Relaxed structures: Sr2Cr3As2O2

Biaxial strain was applied to Sr2Cr3As2O2 in the (001) plane. Positive strain is tensile. The atoms and the rest of the lattice relaxed, so that the only stress is the imposed one.

Sr2Cr3As2O2 (I-4m2), spin-polarized, relaxed in r2SCAN:
{"group": "I-4m2", "cell": {"a": 4.052, "c": 18.594}, "sites": [["As", "4e", 0, 0, 0.1677], ["Cr", "2a", 0, 0, 0], ["Cr", "2c", 0, 0.5, 0.25], ["Cr", "2d", 0, 0.5, 0.75], ["O", "4f", 0, 0.5, 0.0004], ["Sr", "4e", 0, 0, 0.4114]]}

Sr2Cr3As2O2 (I-4m2), spin-polarized, relaxed in PBEsol:
{"group": "I-4m2", "cell": {"a": 3.959, "c": 18.382}, "sites": [["As", "4e", 0, 0, 0.1701], ["Cr", "2a", 0, 0, 0], ["Cr", "2c", 0, 0.5, 0.25], ["Cr", "2d", 0, 0.5, 0.75], ["O", "4f", 0, 0.5, 0.0004], ["Sr", "4e", 0, 0, 0.41]]}

Sr2Cr3As2O2 (I-4m2), spin-polarized, relaxed in HSE06:
{"group": "I-4m2", "cell": {"a": 4.064, "c": 18.825}, "sites": [["As", "4e", 0, 0, 0.1667], ["Cr", "2a", 0, 0, 0], ["Cr", "2c", 0, 0.5, 0.25], ["Cr", "2d", 0, 0.5, 0.75], ["O", "4f", 0, 0.5, 0.0004], ["Sr", "4e", 0, 0, 0.4127]]}

Sr2Cr3As2O2 (I-4m2), spin-polarized, relaxed in HSEsol:
{"group": "I-4m2", "cell": {"a": 4.03, "c": 18.189}, "sites": [["As", "4e", 0, 0, 0.1646], ["Cr", "2a", 0, 0, 0], ["Cr", "2c", 0, 0.5, 0.25], ["Cr", "2d", 0, 0.5, 0.75], ["O", "4f", 0, 0.5, 0.0005], ["Sr", "4e", 0, 0, 0.4112]]}

Sr2Cr3As2O2 (I-4m2), -1% biaxial strain in the (001) plane, spin-polarized, relaxed in r2SCAN:
{"group": "I-4m2", "cell": {"a": 4.011, "c": 18.831}, "sites": [["As", "4e", 0, 0, 0.1679], ["Cr", "2a", 0, 0, 0], ["Cr", "2c", 0, 0.5, 0.25], ["Cr", "2d", 0, 0.5, 0.75], ["O", "4f", 0, 0.5, 0.0004], ["Sr", "4e", 0, 0, 0.4117]]}

Sr2Cr3As2O2 (I-4m2), -1% biaxial strain in the (001) plane, spin-polarized, relaxed in PBEsol:
{"group": "I4/mmm", "cell": {"a": 3.919, "c": 18.697}, "sites": [["As", "4e", 0, 0, 0.1705], ["Cr", "2a", 0, 0, 0], ["Cr", "4d", 0, 0.5, 0.25], ["O", "4c", 0, 0.5, 0], ["Sr", "4e", 0, 0, 0.4102]]}

Sr2Cr3As2O2 (I-4m2), -1% biaxial strain in the (001) plane, spin-polarized, relaxed in HSE06:
{"group": "I-4m2", "cell": {"a": 4.024, "c": 19.06}, "sites": [["As", "4e", 0, 0, 0.1667], ["Cr", "2a", 0, 0, 0], ["Cr", "2c", 0, 0.5, 0.25], ["Cr", "2d", 0, 0.5, 0.75], ["O", "4f", 0, 0.5, 0.0003], ["Sr", "4e", 0, 0, 0.4131]]}

Sr2Cr3As2O2 (I-4m2), -1% biaxial strain in the (001) plane, spin-polarized, relaxed in HSEsol:
{"group": "I-4m2", "cell": {"a": 3.99, "c": 18.505}, "sites": [["As", "4e", 0, 0, 0.1654], ["Cr", "2a", 0, 0, 0], ["Cr", "2c", 0, 0.5, 0.25], ["Cr", "2d", 0, 0.5, 0.75], ["O", "4f", 0, 0.5, 0.0004], ["Sr", "4e", 0, 0, 0.412]]}

Sr2Cr3As2O2 (I-4m2), -2% biaxial strain in the (001) plane, spin-polarized, relaxed in r2SCAN:
{"group": "I-4m2", "cell": {"a": 3.97, "c": 19.073}, "sites": [["As", "4e", 0, 0, 0.3319], ["Cr", "2b", 0, 0, 0.5], ["Cr", "2c", 0, 0.5, 0.25], ["Cr", "2d", 0, 0.5, 0.75], ["O", "4f", 0, 0.5, 0.5003], ["Sr", "4e", 0, 0, 0.0879]]}

Sr2Cr3As2O2 (I-4m2), -2% biaxial strain in the (001) plane, spin-polarized, relaxed in PBEsol:
{"group": "I-4m2", "cell": {"a": 3.879, "c": 18.999}, "sites": [["As", "4e", 0, 0, 0.3293], ["Cr", "2b", 0, 0, 0.5], ["Cr", "2c", 0, 0.5, 0.25], ["Cr", "2d", 0, 0.5, 0.75], ["O", "4f", 0, 0.5, 0.0002], ["Sr", "4e", 0, 0, 0.0898]]}

Sr2Cr3As2O2 (I-4m2), -2% biaxial strain in the (001) plane, spin-polarized, relaxed in HSE06:
{"group": "I-4m2", "cell": {"a": 3.983, "c": 19.376}, "sites": [["As", "4e", 0, 0, 0.1669], ["Cr", "2a", 0, 0, 0], ["Cr", "2c", 0, 0.5, 0.25], ["Cr", "2d", 0, 0.5, 0.75], ["O", "4f", 0, 0.5, 0.0002], ["Sr", "4e", 0, 0, 0.4138]]}

Sr2Cr3As2O2 (I-4m2), -2% biaxial strain in the (001) plane, spin-polarized, relaxed in HSEsol:
{"group": "I-4m2", "cell": {"a": 3.95, "c": 18.883}, "sites": [["As", "4e", 0, 0, 0.1662], ["Cr", "2a", 0, 0, 0], ["Cr", "2c", 0, 0.5, 0.25], ["Cr", "2d", 0, 0.5, 0.75], ["O", "4f", 0, 0.5, 0.0002], ["Sr", "4e", 0, 0, 0.4129]]}

Sr2Cr3As2O2 (I-4m2), -3% biaxial strain in the (001) plane, spin-polarized, relaxed in r2SCAN:
{"group": "I-4m2", "cell": {"a": 3.93, "c": 19.34}, "sites": [["As", "4e", 0, 0, 0.3315], ["Cr", "2b", 0, 0, 0.5], ["Cr", "2c", 0, 0.5, 0.25], ["Cr", "2d", 0, 0.5, 0.75], ["O", "4f", 0, 0.5, 0.5001], ["Sr", "4e", 0, 0, 0.0874]]}

Sr2Cr3As2O2 (I-4m2), -3% biaxial strain in the (001) plane, spin-polarized, relaxed in HSE06:
{"group": "I-4m2", "cell": {"a": 3.942, "c": 19.7}, "sites": [["As", "4e", 0, 0, 0.1673], ["Cr", "2a", 0, 0, 0], ["Cr", "2c", 0, 0.5, 0.25], ["Cr", "2d", 0, 0.5, 0.75], ["O", "4f", 0, 0.5, 0.5], ["Sr", "4e", 0, 0, 0.4146]]}

Sr2Cr3As2O2 (I-4m2), -3% biaxial strain in the (001) plane, spin-polarized, relaxed in HSEsol:
{"group": "I-4m2", "cell": {"a": 3.909, "c": 19.213}, "sites": [["As", "4e", 0, 0, 0.1666], ["Cr", "2a", 0, 0, 0], ["Cr", "2c", 0, 0.5, 0.25], ["Cr", "2d", 0, 0.5, 0.75], ["O", "4f", 0, 0.5, 0.0001], ["Sr", "4e", 0, 0, 0.4136]]}

Sr2Cr3As2O2 (I-4m2), -3% biaxial strain in the (001) plane, other dimensions held, spin-polarized, relaxed in r2SCAN:
{"group": "I-4m2", "cell": {"a": 3.93, "c": 18.61}, "sites": [["As", "4e", 0, 0, 0.1665], ["Cr", "2a", 0, 0, 0], ["Cr", "2c", 0, 0.5, 0.25], ["Cr", "2d", 0, 0.5, 0.75], ["O", "4f", 0, 0.5, 0.0004], ["Sr", "4e", 0, 0, 0.411]]}

Sr2Cr3As2O2 (I-4m2), -3% biaxial strain in the (001) plane, other dimensions held, spin-polarized, relaxed in PBEsol:
{"group": "I-4m2", "cell": {"a": 3.839, "c": 18.389}, "sites": [["As", "4e", 0, 0, 0.3312], ["Cr", "2b", 0, 0, 0.5], ["Cr", "2c", 0, 0.5, 0.25], ["Cr", "2d", 0, 0.5, 0.75], ["O", "4f", 0, 0.5, 0.5], ["Sr", "4e", 0, 0, 0.0907]]}

Sr2Cr3As2O2 (I-4m2), -3% biaxial strain in the (001) plane, other dimensions held, spin-polarized, relaxed in HSE06:
{"group": "I-4m2", "cell": {"a": 3.942, "c": 18.831}, "sites": [["As", "4e", 0, 0, 0.335], ["Cr", "2b", 0, 0, 0.5], ["Cr", "2c", 0, 0.5, 0.25], ["Cr", "2d", 0, 0.5, 0.75], ["O", "4f", 0, 0.5, 0.5003], ["Sr", "4e", 0, 0, 0.0879]]}

Sr2Cr3As2O2 (I-4m2), -3% biaxial strain in the (001) plane, other dimensions held, spin-polarized, relaxed in HSEsol:
{"group": "I-4m2", "cell": {"a": 3.909, "c": 18.186}, "sites": [["As", "4e", 0, 0, 0.3367], ["Cr", "2b", 0, 0, 0.5], ["Cr", "2c", 0, 0.5, 0.25], ["Cr", "2d", 0, 0.5, 0.75], ["O", "4f", 0, 0.5, 0.5003], ["Sr", "4e", 0, 0, 0.0893]]}
